Relaxed structures: PtNi3Si8

In PtNi3Si8, one Ni atom in 6 (site 1 of 2) was replaced by Fe, Cu or Pd. All runs used one cell of 24 atoms, in which the atoms and the lattice relaxed.

PtNi3Si8 (P4/mmm), relaxed in PBE (VASP):
{"group": "P4/mmm", "cell": {"a": 3.936, "c": 10.975}, "sites": [["Ni", "1c", 0.5, 0.5, 0], ["Ni", "2g", 0, 0, 0.2394], ["Pt", "1d", 0.5, 0.5, 0.5], ["Si", "4i", 0, 0.5, 0.1193], ["Si", "4i", 0, 0.5, 0.3601]]}

Fe substituting for Ni (site 1 of 2) in PtNi3Si8 (P4/mmm), 1 in 6, relaxed in PBE (VASP):
{"group": "I4mm", "cell": {"a": 5.467, "c": 22.466}, "sites": [["Fe", "2a", 0, 0, 0.3809], ["Ni", "2a", 0, 0, 0.1185], ["Ni", "2a", 0, 0, 0.6201], ["Ni", "2a", 0, 0, 0.8802], ["Ni", "4b", 0, 0.5, 0.0011], ["Pt", "4b", 0, 0.5, 0.2493], ["Si", "8c", 0.247, 0.247, 0.3213], ["Si", "8c", 0.2481, 0.2481, 0.4395], ["Si", "8c", 0.2488, 0.2488, 0.5593], ["Si", "8c", 0.2492, 0.2492, 0.1798]]}

Cu substituting for Ni (site 1 of 2) in PtNi3Si8 (P4/mmm), 1 in 6, relaxed in PBE (VASP):
{"group": "I4mm", "cell": {"a": 5.595, "c": 22.083}, "sites": [["Cu", "2a", 0, 0, 0.3797], ["Ni", "2a", 0, 0, 0.1199], ["Ni", "2a", 0, 0, 0.6202], ["Ni", "2a", 0, 0, 0.88], ["Ni", "4b", 0, 0.5, 0.0006], ["Pt", "4b", 0, 0.5, 0.249], ["Si", "8c", 0.2455, 0.2455, 0.8184], ["Si", "8c", 0.2461, 0.2461, 0.9416], ["Si", "8c", 0.2497, 0.2497, 0.1798], ["Si", "8c", 0.2497, 0.2497, 0.5606]]}

Pd substituting for Ni (site 1 of 2) in PtNi3Si8 (P4/mmm), 1 in 6, relaxed in PBE (VASP):
{"group": "I4mm", "cell": {"a": 5.618, "c": 22.101}, "sites": [["Ni", "2a", 0, 0, 0.1185], ["Ni", "2a", 0, 0, 0.6213], ["Ni", "2a", 0, 0, 0.8799], ["Ni", "4b", 0, 0.5, 0.0021], ["Pd", "2a", 0, 0, 0.3806], ["Pt", "4b", 0, 0.5, 0.2476], ["Si", "8c", 0.2404, 0.2404, 0.9432], ["Si", "8c", 0.2409, 0.2409, 0.8168], ["Si", "8c", 0.2476, 0.2476, 0.5609], ["Si", "8c", 0.2479, 0.2479, 0.1792]]}
